Relaxed structures: ScTiN

One point defect at a time was put into ScTiN: N vacancy; Ti vacancy; Sc-on-Ti antisite. The perfect cell has 24 atoms. Its lattice was held, and the atoms relaxed.

ScTiN (Pnma), relaxed in r2SCAN+rVV10:
{"group": "Pnma", "cell": {"a": 5.324, "b": 3.148, "c": 10.129}, "sites": [["N", "4c", 0.2422, 0.25, 0.4968], ["Sc", "4c", 0.0839, 0.25, 0.1236], ["Ti", "4c", 0.081, 0.75, 0.3935]]}

A neutral N vacancy in ScTiN (Pnma), 24-atom cell, relaxed in r2SCAN:
23
Lattice="-5.3374 3.1565 0 5.3374 3.1565 0 0 -3.1565 -10.1588" pbc="T T T"
N 1.12 -0.806 -10.121
N 1.12 2.384 -10.121
Ti -3.338 0.789 -9.083
Ti 1.925 0.789 -9.039
Sc -0.669 -0.735 -8.879
Sc -0.669 2.313 -8.879
Sc -2.903 2.361 -6.327
Sc 2.435 2.373 -6.327
Ti -0.208 0.789 -6.167
Ti -0.2 3.946 -6.161
N -1.066 -0.79 -5.124
N -3.821 0.789 -5.057
N 1.513 0.789 -5.065
N -1.066 2.368 -5.124
Ti 0.661 -0.789 -3.988
Ti 0.661 2.367 -3.988
Sc -2 0.789 -3.808
Sc 3.325 0.789 -3.839
Sc 0.279 0.789 -1.305
Sc 0.232 3.946 -1.238
Ti 2.824 2.343 -1.094
Ti -2.513 2.392 -1.094
N -1.606 3.946 -0.048

A neutral N vacancy in ScTiN (Pnma), 24-atom cell, relaxed in PBEsol:
23
Lattice="-5.3033 3.1301 0 5.3033 3.1301 0 0 -3.1301 -10.0795" pbc="T T T"
N 1.098 -0.794 -10.04
N 1.098 2.359 -10.04
Ti -3.337 0.783 -9.012
Ti 1.89 0.783 -8.963
Sc -0.682 -0.731 -8.816
Sc -0.682 2.296 -8.816
Sc -2.866 2.343 -6.275
Sc 2.437 2.352 -6.275
Ti -0.193 0.783 -6.124
Ti -0.187 3.913 -6.112
N -1.045 -0.784 -5.08
N -1.045 2.349 -5.08
N -3.778 0.783 -5.015
N 1.522 0.783 -5.025
Ti 0.675 -0.781 -3.961
Ti 0.676 2.346 -3.961
Sc -1.971 0.783 -3.794
Sc 3.32 0.783 -3.812
Sc 0.258 0.783 -1.284
Sc 0.21 3.913 -1.225
Ti 2.791 2.314 -1.086
Ti -2.513 2.381 -1.086
N -1.613 3.913 -0.043

A neutral N vacancy in ScTiN (Pnma), 24-atom cell, relaxed in r2SCAN+rVV10:
23
Lattice="-5.3245 3.1484 0 5.3245 3.1484 0 0 -3.1484 -10.1288" pbc="T T T"
N 1.12 -0.804 -10.092
N 1.12 2.378 -10.092
Ti -3.327 0.787 -9.052
Ti 1.927 0.787 -9.01
Sc -0.666 -0.736 -8.849
Sc -0.666 2.31 -8.849
Sc -2.899 2.356 -6.313
Sc 2.425 2.367 -6.313
Ti -0.211 0.787 -6.153
Ti -0.203 3.935 -6.148
N -1.068 -0.788 -5.109
N -1.068 2.362 -5.109
N -3.813 0.787 -5.041
N 1.508 0.787 -5.05
Ti 0.657 -0.787 -3.972
Ti 0.657 2.361 -3.972
Sc -1.997 0.787 -3.793
Sc 3.316 0.787 -3.823
Sc 0.278 0.787 -1.303
Sc 0.235 3.935 -1.238
Ti 2.823 2.34 -1.094
Ti -2.501 2.383 -1.094
N -1.599 3.935 -0.048

A neutral Ti vacancy in ScTiN (Pnma), 24-atom cell, relaxed in r2SCAN:
23
Lattice="-5.3374 3.1565 0 5.3374 3.1565 0 0 -3.1565 -10.1588" pbc="T T T"
Ti -3.215 0.789 -9.101
Ti 2.214 0.789 -9.095
Sc -0.505 -0.792 -8.917
Sc -0.505 2.371 -8.917
Sc 2.304 2.331 -6.304
Sc -3.033 2.403 -6.304
Ti -0.439 3.946 -6.097
N -3.984 0.789 -5.103
N 4.095 2.265 -5.056
N -1.243 2.469 -5.056
N 1.423 0.789 -4.981
Ti 0.483 -0.714 -4.063
Ti 0.483 2.292 -4.063
Sc -2.1 0.789 -3.909
Sc 3.165 0.789 -3.719
Sc 0.386 0.789 -1.287
Sc 0.397 3.946 -1.261
Ti -2.296 2.383 -1.073
Ti 3.041 2.352 -1.073
N 1.306 2.378 0.001
N -1.428 3.946 -0.012
N 3.916 3.946 -0.044
N 1.306 5.513 0.001

A neutral Ti vacancy in ScTiN (Pnma), 24-atom cell, relaxed in PBEsol:
23
Lattice="-5.3033 3.1301 0 5.3033 3.1301 0 0 -3.1301 -10.0795" pbc="T T T"
N 1.298 -0.774 -10.076
N 1.298 2.339 -10.076
Ti -3.185 0.783 -9.037
Ti 2.197 0.783 -9.031
Sc -0.496 -0.787 -8.853
Sc -0.496 2.352 -8.853
Sc 2.287 2.312 -6.249
Sc -3.017 2.383 -6.249
Ti -0.441 3.913 -6.055
N -3.958 0.783 -5.064
N 1.407 0.783 -4.951
N 4.061 2.256 -5.014
N -1.242 2.439 -5.014
Ti 0.476 -0.717 -4.034
Ti 0.476 2.282 -4.034
Sc -2.092 0.783 -3.881
Sc 3.141 0.783 -3.691
Sc 0.386 0.783 -1.268
Sc 0.393 3.913 -1.247
Ti 3.03 2.338 -1.063
Ti -2.274 2.357 -1.063
N -1.415 3.913 -0.01
N 3.9 3.913 -0.04

A neutral Ti vacancy in ScTiN (Pnma), 24-atom cell, relaxed in r2SCAN+rVV10:
23
Lattice="-5.3245 3.1484 0 5.3245 3.1484 0 0 -3.1484 -10.1288" pbc="T T T"
N 1.296 -0.777 -10.127
N 1.296 2.351 -10.127
Ti -3.215 0.787 -9.069
Ti 2.201 0.787 -9.063
Sc -0.511 -0.788 -8.884
Sc -0.511 2.363 -8.884
Sc 2.304 2.327 -6.291
Sc -3.021 2.396 -6.291
Ti -0.429 3.935 -6.086
N -3.968 0.787 -5.087
N 1.427 0.787 -4.97
N 4.093 2.261 -5.045
N -1.232 2.461 -5.045
Ti 0.49 -0.713 -4.046
Ti 0.49 2.287 -4.046
Sc -2.087 0.787 -3.893
Sc 3.165 0.787 -3.706
Sc 0.38 0.787 -1.286
Sc 0.39 3.935 -1.261
Ti 3.028 2.347 -1.075
Ti -2.296 2.376 -1.075
N -1.431 3.935 -0.012
N 3.901 3.935 -0.043

A neutral Sc-on-Ti antisite in ScTiN (Pnma), 24-atom cell, relaxed in r2SCAN:
24
Lattice="-5.3374 3.1565 0 5.3374 3.1565 0 0 -3.1565 -10.1588" pbc="T T T"
N -3.966 -0.788 -10.14
N 1.372 -0.79 -10.14
Ti -3.111 0.789 -9.086
Ti 2.22 0.789 -9.082
Sc -0.454 -0.807 -8.958
Sc -0.454 2.385 -8.958
Sc -0.434 0.789 -6.276
Sc -3.106 2.379 -6.303
Sc 2.231 2.356 -6.303
Ti -0.429 3.946 -6.126
N 4.044 2.338 -5.069
N -1.293 2.397 -5.069
N 1.32 0.789 -5.005
N 1.314 3.946 -5.041
Ti 0.438 -0.785 -3.983
Ti 0.438 2.363 -3.983
Sc -2.199 0.789 -3.813
Sc 3.131 0.789 -3.774
Sc 0.442 0.789 -1.272
Sc 0.44 3.946 -1.262
Ti -2.249 2.364 -1.084
Ti 3.088 2.37 -1.084
N 3.949 3.946 -0.05
N -1.394 3.946 -0.048

A neutral Sc-on-Ti antisite in ScTiN (Pnma), 24-atom cell, relaxed in PBEsol:
24
Lattice="-5.3033 3.1301 0 5.3033 3.1301 0 0 -3.1301 -10.0795" pbc="T T T"
N -3.943 -0.782 -10.063
N 1.36 -0.783 -10.063
Ti -3.094 0.783 -9.02
Ti 2.208 0.783 -9.016
Sc -0.451 -0.8 -8.891
Sc -0.451 2.365 -8.891
Sc -0.435 0.783 -6.22
Sc 2.219 2.337 -6.248
Sc -3.085 2.358 -6.248
Ti -0.431 3.913 -6.077
N 1.311 0.783 -4.966
N 4.016 2.321 -5.026
N -1.288 2.374 -5.026
N 1.304 3.913 -5.002
Ti 0.44 -0.783 -3.954
Ti 0.44 2.349 -3.954
Sc -2.189 0.783 -3.788
Sc 3.107 0.783 -3.75
Sc 0.44 0.783 -1.257
Sc 0.438 3.913 -1.248
Ti -2.231 2.346 -1.075
Ti 3.072 2.349 -1.075
N 3.927 3.913 -0.052
N -1.38 3.913 -0.045

A neutral Sc-on-Ti antisite in ScTiN (Pnma), 24-atom cell, relaxed in r2SCAN+rVV10:
24
Lattice="-5.3245 3.1484 0 5.3245 3.1484 0 0 -3.1484 -10.1288" pbc="T T T"
N -3.963 -0.786 -10.11
N 1.362 -0.788 -10.11
Ti -3.11 0.787 -9.053
Ti 2.209 0.787 -9.049
Sc -0.46 -0.805 -8.927
Sc -0.46 2.379 -8.927
Sc -0.427 0.787 -6.261
Sc -3.094 2.372 -6.288
Sc 2.231 2.35 -6.288
Ti -0.423 3.935 -6.113
N 4.04 2.332 -5.054
N -1.285 2.39 -5.054
N 1.323 0.787 -4.99
N 1.317 3.935 -5.027
Ti 0.443 -0.783 -3.967
Ti 0.443 2.357 -3.967
Sc -2.187 0.787 -3.799
Sc 3.129 0.787 -3.759
Sc 0.437 0.787 -1.271
Sc 0.435 3.935 -1.261
Ti -2.249 2.359 -1.085
Ti 3.075 2.364 -1.085
N 3.934 3.935 -0.05
N -1.395 3.935 -0.047
